Crystal record: Gd2HfN2S2 (I4/mmm)

This crystal was derived from La2HfN2S2 (I4/mmm) by replacing La by Ce, then replacing Ce by Gd.

We optimised the atoms and lattice with plane-wave PBEsol in VASP, keeping the symmetry. We then ran the hybrid HSE06 (VASP) on the result. For comparison we relaxed it with the machine-learned potential MACE-MPA-0.

Computing times, on virtual CPUs of a shared Intel Xeon server
Method | k-points | One run
PBEsol (VASP) | 10×10×10 | 8.8 min on 16 CPUs
r2SCAN (VASP) | 10×10×10 | 15 min on 8 CPUs
HSE06 (VASP) | 5×5×5 | 61 min on 16 CPUs
MACE-MPA-0 | n/a | under 1 s on 1 CPU
One run is the wall time to compute the 7-atom cell from scratch, at fixed geometry with those k-points, plus any analysis of its bands, orbitals and charges, which differs between methods.

A machine-learned potential finds that this structure, once disturbed, distorts and gains at least 74 meV per atom. The formation energy's elemental references include the S8 molecule. PBEsol: Without U the 4f levels lie too near the Fermi level. HSE06: An open 4f shell can settle in one of several states. The spins were started parallel, and another order may lie lower.

{"space_group": "I4/mmm (No. 139)", "abc_angstrom": [4.135, 4.135, 13.984], "angles": [90, 90, 90], "sites": [["N", "4c", 0, 0.5, 0], ["S", "4e", 0, 0, 0.1819], ["Gd", "4e", 0, 0, 0.3829], ["Hf", "2a", 0, 0, 0]]}

At 0 K, MACE-MPA-0 finds it unstable, with imaginary vibration at the zone centre (down to 94i cm⁻¹).

Band gap (eV): PBEsol gives 0.37, HSE06 gives 1.56
Formation energy (eV/atom): PBEsol gives −1.902, MACE-MPA-0 gives −1.850
Spin moment per atom (μB): PBEsol gives 2.00, HSE06 gives 2.00
Volume per atom (Å³): PBEsol gives 17.08, MACE-MPA-0 gives 17.17
Bulk modulus (GPa): MACE-MPA-0 gives 135

In PBEsol the valence edge is mainly N p and Hf p; the conduction edge is mainly Gd f and Hf d.